Relaxed structures: ScZr2PdCu2Al3

In ScZr2PdCu2Al3, one Pd atom in 4 was replaced by Cd, In or Au. All runs used one cell of 36 atoms, in which the atoms and the lattice relaxed.

ScZr2PdCu2Al3 (Amm2), relaxed in PBEsol:
{"group": "Amm2", "cell": {"a": 4.007, "b": 11.335, "c": 6.579}, "sites": [["Al", "2b", 0.5, 0, 0.3283], ["Al", "4e", 0.5, 0.1261, 0.6997], ["Cu", "4e", 0.5, 0.166, 0.0759], ["Pd", "2a", 0, 0, 0.5811], ["Sc", "2a", 0, 0, 0.9978], ["Zr", "4d", 0, 0.2112, 0.3651]]}

Cd substituting for Pd in ScZr2PdCu2Al3 (Amm2), 1 in 4, relaxed in r2SCAN:
{"group": "Amm2", "cell": {"a": 11.406, "b": 8.141, "c": 13.268}, "sites": [["Al", "4d", 0, 0.2426, 0.6623], ["Al", "4e", 0.5, 0.2495, 0.4149], ["Al", "8f", 0.1291, 0.2397, 0.8509], ["Al", "8f", 0.3754, 0.2481, 0.5991], ["Cd", "2a", 0, 0, 0.2913], ["Cu", "8f", 0.1669, 0.2498, 0.5379], ["Cu", "8f", 0.3347, 0.2498, 0.7876], ["Pd", "2a", 0, 0, 0.7899], ["Pd", "2b", 0.5, 0, 0.0427], ["Pd", "2b", 0.5, 0, 0.5396], ["Sc", "2a", 0, 0, 0.0004], ["Sc", "2a", 0, 0, 0.5044], ["Sc", "2b", 0.5, 0, 0.2496], ["Sc", "2b", 0.5, 0, 0.7486], ["Zr", "4c", 0.2134, 0, 0.6819], ["Zr", "4c", 0.2188, 0, 0.1788], ["Zr", "4c", 0.2879, 0, 0.432], ["Zr", "4c", 0.2925, 0, 0.9344]]}

Cd substituting for Pd in ScZr2PdCu2Al3 (Amm2), 1 in 4, relaxed in PBEsol:
{"group": "Amm2", "cell": {"a": 11.362, "b": 8.056, "c": 13.207}, "sites": [["Al", "4d", 0, 0.2422, 0.6616], ["Al", "4e", 0.5, 0.2498, 0.4143], ["Al", "8f", 0.1299, 0.2394, 0.851], ["Al", "8f", 0.3747, 0.2479, 0.5994], ["Cd", "2a", 0, 0, 0.2908], ["Cu", "8f", 0.1666, 0.2498, 0.5378], ["Cu", "8f", 0.335, 0.2494, 0.7875], ["Pd", "2a", 0, 0, 0.7897], ["Pd", "2b", 0.5, 0, 0.0427], ["Pd", "2b", 0.5, 0, 0.5393], ["Sc", "2a", 0, 0, 0.0005], ["Sc", "2a", 0, 0, 0.5039], ["Sc", "2b", 0.5, 0, 0.2498], ["Sc", "2b", 0.5, 0, 0.7486], ["Zr", "4c", 0.2135, 0, 0.6821], ["Zr", "4c", 0.219, 0, 0.1793], ["Zr", "4c", 0.2876, 0, 0.4322], ["Zr", "4c", 0.2923, 0, 0.935]]}

In substituting for Pd in ScZr2PdCu2Al3 (Amm2), 1 in 4, relaxed in r2SCAN:
{"group": "Amm2", "cell": {"a": 11.433, "b": 8.141, "c": 13.293}, "sites": [["Al", "4d", 0, 0.2394, 0.6611], ["Al", "4e", 0.5, 0.2492, 0.4151], ["Al", "8f", 0.1302, 0.2363, 0.8512], ["Al", "8f", 0.3757, 0.2476, 0.599], ["Cu", "8f", 0.1672, 0.2499, 0.5378], ["Cu", "8f", 0.3349, 0.2499, 0.7878], ["In", "2a", 0, 0, 0.2897], ["Pd", "2a", 0, 0, 0.7891], ["Pd", "2b", 0.5, 0, 0.0435], ["Pd", "2b", 0.5, 0, 0.54], ["Sc", "2a", 0, 0, 0.0009], ["Sc", "2a", 0, 0, 0.5052], ["Sc", "2b", 0.5, 0, 0.2501], ["Sc", "2b", 0.5, 0, 0.749], ["Zr", "4c", 0.215, 0, 0.6818], ["Zr", "4c", 0.2219, 0, 0.178], ["Zr", "4c", 0.2883, 0, 0.4323], ["Zr", "4c", 0.2941, 0, 0.935]]}

In substituting for Pd in ScZr2PdCu2Al3 (Amm2), 1 in 4, relaxed in PBEsol:
{"group": "Amm2", "cell": {"a": 11.384, "b": 8.062, "c": 13.23}, "sites": [["Al", "4d", 0, 0.2385, 0.6603], ["Al", "4e", 0.5, 0.2495, 0.4145], ["Al", "8f", 0.131, 0.2359, 0.8514], ["Al", "8f", 0.3751, 0.2472, 0.5993], ["Cu", "8f", 0.167, 0.2497, 0.5377], ["Cu", "8f", 0.3353, 0.2496, 0.7876], ["In", "2a", 0, 0, 0.2891], ["Pd", "2a", 0, 0, 0.7892], ["Pd", "2b", 0.5, 0, 0.0435], ["Pd", "2b", 0.5, 0, 0.5395], ["Sc", "2a", 0, 0, 0.0012], ["Sc", "2a", 0, 0, 0.5044], ["Sc", "2b", 0.5, 0, 0.2503], ["Sc", "2b", 0.5, 0, 0.749], ["Zr", "4c", 0.2149, 0, 0.682], ["Zr", "4c", 0.2221, 0, 0.1783], ["Zr", "4c", 0.288, 0, 0.4325], ["Zr", "4c", 0.2941, 0, 0.9358]]}

Au substituting for Pd in ScZr2PdCu2Al3 (Amm2), 1 in 4, relaxed in r2SCAN:
{"group": "Amm2", "cell": {"a": 11.392, "b": 8.111, "c": 13.245}, "sites": [["Al", "4d", 0, 0.2464, 0.6634], ["Al", "4e", 0.5, 0.25, 0.9148], ["Al", "8f", 0.127, 0.2456, 0.8502], ["Al", "8f", 0.3749, 0.2493, 0.5995], ["Au", "2a", 0, 0, 0.2906], ["Cu", "8f", 0.1663, 0.25, 0.538], ["Cu", "8f", 0.3339, 0.2499, 0.288], ["Pd", "2a", 0, 0, 0.7904], ["Pd", "2b", 0.5, 0, 0.0415], ["Pd", "2b", 0.5, 0, 0.5404], ["Sc", "2a", 0, 0, 0.5006], ["Sc", "2a", 0, 0, 0.9987], ["Sc", "2b", 0.5, 0, 0.2491], ["Sc", "2b", 0.5, 0, 0.7486], ["Zr", "4c", 0.2118, 0, 0.6823], ["Zr", "4c", 0.2143, 0, 0.181], ["Zr", "4c", 0.2892, 0, 0.4326], ["Zr", "4c", 0.2904, 0, 0.9332]]}

Au substituting for Pd in ScZr2PdCu2Al3 (Amm2), 1 in 4, relaxed in PBEsol:
{"group": "Amm2", "cell": {"a": 11.351, "b": 8.025, "c": 13.184}, "sites": [["Al", "4d", 0, 0.246, 0.6627], ["Al", "4e", 0.5, 0.25, 0.4141], ["Al", "8f", 0.1278, 0.2453, 0.8504], ["Al", "8f", 0.3742, 0.2492, 0.5997], ["Au", "2a", 0, 0, 0.2904], ["Cu", "8f", 0.1661, 0.25, 0.5379], ["Cu", "8f", 0.3342, 0.25, 0.2878], ["Pd", "2a", 0, 0, 0.7902], ["Pd", "2b", 0.5, 0, 0.0414], ["Pd", "2b", 0.5, 0, 0.5402], ["Sc", "2a", 0, 0, 0.5005], ["Sc", "2a", 0, 0, 0.999], ["Sc", "2b", 0.5, 0, 0.2492], ["Sc", "2b", 0.5, 0, 0.7488], ["Zr", "4c", 0.2122, 0, 0.6825], ["Zr", "4c", 0.2146, 0, 0.1813], ["Zr", "4c", 0.2888, 0, 0.4328], ["Zr", "4c", 0.2903, 0, 0.9336]]}
